SrCa2AsBr3 (P4/mmm)

SrCa2AsBr3 was modelled from Ca3AsBr3 (Pm-3m) by replacing 33.3% of the Ca by Sr in an ordered pattern.

We optimised the atoms and lattice with plane-wave r2SCAN in VASP, keeping the symmetry. We then ran G0W0@PBE (VASP) on the result. For comparison we relaxed it with PBEsol (Quantum ESPRESSO).

Computing times, on virtual CPUs of a shared Intel Xeon server
Method | k-points | One run
r2SCAN (VASP) | 4×4×4 | not given
r2SCAN (GPAW) | 4×4×4 | 7 min on 2 CPUs
PBEsol (Quantum ESPRESSO) | 4×4×4 | not given
LAK (VASP) | 4×4×4 | not given
HSE06@PBE (GPAW) | 3×3×3 | 84 s on 2 CPUs
G0W0@PBE (VASP) | 2×2×2 | not given
One run is the wall time to compute the 7-atom cell from scratch, at fixed geometry with those k-points, plus any analysis of its bands, orbitals and charges, which differs between methods.

The G0W0@PBE gap is rough, as its k-mesh is coarse. The formation energy's elemental references include the Br2 molecule.

Property | Method and value
Band gap (eV) | r2SCAN gives 1.72, G0W0@PBE gives 2.73, PBEsol gives 1.21
Formation energy (eV/atom) | r2SCAN gives −2.131, PBEsol gives −1.899
Volume per atom (Å³) | r2SCAN gives 31.65, PBEsol gives 30.50
Bulk modulus (GPa) | r2SCAN gives 36, PBEsol gives 36
Harmonic-mean electron mass (m_e) | r2SCAN gives 0.423, PBEsol gives 0.382
Harmonic-mean hole mass (m_e) | r2SCAN gives 0.38, PBEsol gives 0.31

In r2SCAN the gap is direct; the valence edge is mainly As p; the conduction edge is mainly Ca d.

At 0 K, PBEsol finds no imaginary vibration at the zone centre. Its r2SCAN energy of mixing from Ca3AsBr3 and Sr3AsBr3 in the Pm-3m structure is +18 meV/atom.

The crystal is tetragonal (P4/mmm). Its primitive cell in POSCAR format:
SrCa2AsBr3
1.0
6.1213 0 0
0 6.016 0
0 0 6.016
Sr Ca As Br
1 2 1 3
Direct
0.5 0 0
0 0.5 0
0 0 0.5
0 0 0
0 0.5 0.5
0.5 0 0.5
0.5 0.5 0

Sr has 2 As at 3.06 and 4 Br at 3.01 Å; Ca has 2 As at 3.01 and 4 Br at 3.01 to 3.06 Å.